Tetragonal InAgO from first principles

InAgO was derived from InCuO (Cmme; itself made from Cu2O by substitution) by replacing Cu by Na, then replacing Na by Ag.

How was it computed?
We optimised the atoms and lattice with plane-wave PBE in Quantum ESPRESSO, keeping the symmetry. For comparison we relaxed it with the machine-learned potential SevenNet-0.

Computing times, on virtual CPUs of a shared server
Method | k-points | One run
PBE (Quantum ESPRESSO) | 11×11×9 | 2.5 min on 1 CPU
SevenNet-0 | n/a | under 1 s on 1 CPU
One run is the wall time to compute the 3-atom cell from scratch, at fixed geometry with those k-points, plus any analysis of its bands, orbitals and charges, which differs between methods.

A machine-learned potential finds that this structure, once disturbed, distorts and gains at least 177 meV per atom. The density of states is a broadened average over interpolated bands, and can be 20% or more from the value at the Fermi level itself. The Fermi velocity is from interpolated bands, which at times puts it 10 to 20% too low.

Where are the atoms?
The crystal is tetragonal, P4/mmm (No. 123), with a = 3.495 Å, c = 4.445 Å. Its sites are O 1b (0, 0, 1/2); Ag 1d (1/2, 1/2, 1/2); In 1a (0, 0, 0).

What does the calculation predict?
Formation energy (eV/atom): PBE gives −0.235, SevenNet-0 gives −0.343
Volume per atom (Å³): PBE gives 18.10, SevenNet-0 gives 17.34
Density of states at E_F (states/eV per atom): PBE gives 0.17
Highest phonon at Γ (cm⁻¹): SevenNet-0 gives 242
Mean Fermi velocity (10⁵ m/s): PBE gives 6.6

It has no band gap in PBE. Local-orbital WC in the program SIESTA disagrees on the highest TO phonon at Γ, giving 337 cm⁻¹.

What is known of its stability?
At 0 K, local-orbital WC in the program SIESTA finds it unstable, with imaginary vibration at the zone centre (down to 67i cm⁻¹).